Relaxed structures: Y4Rh3Pt

In Y4Rh3Pt, one Pt atom in 4 was replaced by Al or Pd. All runs used one cell of 32 atoms, in which the atoms and the lattice relaxed.

Al substituting for Pt in Y4Rh3Pt (P4/mmm), 1 in 4, relaxed in r2SCAN:
{"group": "I4/mmm", "cell": {"a": 9.706, "c": 13.849}, "sites": [["Al", "2a", 0, 0, 0], ["Pt", "2b", 0, 0, 0.5], ["Pt", "4c", 0, 0.5, 0], ["Rh", "4d", 0, 0.5, 0.25], ["Rh", "4e", 0, 0, 0.2454], ["Rh", "8f", 0.25, 0.25, 0.25], ["Rh", "8h", 0.245, 0.245, 0], ["Y", "16n", 0, 0.249, 0.3747], ["Y", "16n", 0, 0.2543, 0.1282]]}

Al substituting for Pt in Y4Rh3Pt (P4/mmm), 1 in 4, relaxed in PBEsol:
{"group": "I4/mmm", "cell": {"a": 9.615, "c": 13.711}, "sites": [["Al", "2a", 0, 0, 0], ["Pt", "2b", 0, 0, 0.5], ["Pt", "4c", 0, 0.5, 0], ["Rh", "4d", 0, 0.5, 0.25], ["Rh", "4e", 0, 0, 0.2456], ["Rh", "8f", 0.25, 0.25, 0.25], ["Rh", "8h", 0.2452, 0.2452, 0], ["Y", "16n", 0, 0.2491, 0.3746], ["Y", "16n", 0, 0.2543, 0.1283]]}

Pd substituting for Pt in Y4Rh3Pt (P4/mmm), 1 in 4, relaxed in r2SCAN:
{"group": "I4/mmm", "cell": {"a": 9.692, "c": 13.796}, "sites": [["Pd", "2a", 0, 0, 0], ["Pt", "2b", 0, 0, 0.5], ["Pt", "4c", 0, 0.5, 0], ["Rh", "4d", 0, 0.5, 0.25], ["Rh", "4e", 0, 0, 0.2493], ["Rh", "8f", 0.25, 0.25, 0.25], ["Rh", "8h", 0.249, 0.249, 0], ["Y", "16n", 0, 0.2499, 0.3743], ["Y", "16n", 0, 0.2509, 0.1263]]}

Pd substituting for Pt in Y4Rh3Pt (P4/mmm), 1 in 4, relaxed in PBEsol:
{"group": "I4/mmm", "cell": {"a": 9.604, "c": 13.648}, "sites": [["Pd", "2a", 0, 0, 0], ["Pt", "2b", 0, 0, 0.5], ["Pt", "4c", 0, 0.5, 0], ["Rh", "4d", 0, 0.5, 0.25], ["Rh", "4e", 0, 0, 0.2494], ["Rh", "8f", 0.25, 0.25, 0.25], ["Rh", "8h", 0.2491, 0.2491, 0], ["Y", "16n", 0, 0.2499, 0.3742], ["Y", "16n", 0, 0.2508, 0.1263]]}
